Relaxed structures: PbZnSSe

Hydrostatic pressure was applied to PbZnSSe. The atoms and the lattice relaxed at each pressure.

PbZnSSe (P3m1), at 2 GPa, relaxed in PBE (VASP):
{"group": "P3m1", "cell": {"a": 4.06, "c": 23.286}, "sites": [["Pb", "1a", 0, 0, 0.343], ["Pb", "1a", 0, 0, 0.8172], ["Pb", "1b", "1/3", "2/3", 0.0094], ["S", "1a", 0, 0, 0.9473], ["S", "1c", "2/3", "1/3", 0.2818], ["S", "1c", "2/3", "1/3", 0.7558], ["Se", "1a", 0, 0, 0.4811], ["Se", "1b", "1/3", "2/3", 0.1468], ["Se", "1b", "1/3", "2/3", 0.6222], ["Zn", "1b", "1/3", "2/3", 0.5138], ["Zn", "1c", "2/3", "1/3", 0.179], ["Zn", "1c", "2/3", "1/3", 0.6526]]}

PbZnSSe (P3m1), at 4 GPa, relaxed in PBE (VASP):
{"group": "P3m1", "cell": {"a": 3.995, "c": 23.093}, "sites": [["Pb", "1a", 0, 0, 0.3439], ["Pb", "1a", 0, 0, 0.8185], ["Pb", "1b", "1/3", "2/3", 0.0104], ["S", "1a", 0, 0, 0.9467], ["S", "1c", "2/3", "1/3", 0.2813], ["S", "1c", "2/3", "1/3", 0.7555], ["Se", "1a", 0, 0, 0.4803], ["Se", "1b", "1/3", "2/3", 0.1459], ["Se", "1b", "1/3", "2/3", 0.6217], ["Zn", "1b", "1/3", "2/3", 0.5139], ["Zn", "1c", "2/3", "1/3", 0.1791], ["Zn", "1c", "2/3", "1/3", 0.6529]]}

PbZnSSe (P3m1), at 6 GPa, relaxed in PBE (VASP):
{"group": "P3m1", "cell": {"a": 3.936, "c": 22.959}, "sites": [["Pb", "1a", 0, 0, 0.3447], ["Pb", "1a", 0, 0, 0.8196], ["Pb", "1b", "1/3", "2/3", 0.0111], ["S", "1a", 0, 0, 0.9462], ["S", "1c", "2/3", "1/3", 0.2808], ["S", "1c", "2/3", "1/3", 0.7553], ["Se", "1a", 0, 0, 0.4795], ["Se", "1b", "1/3", "2/3", 0.145], ["Se", "1b", "1/3", "2/3", 0.6211], ["Zn", "1b", "1/3", "2/3", 0.5141], ["Zn", "1c", "2/3", "1/3", 0.1792], ["Zn", "1c", "2/3", "1/3", 0.6534]]}
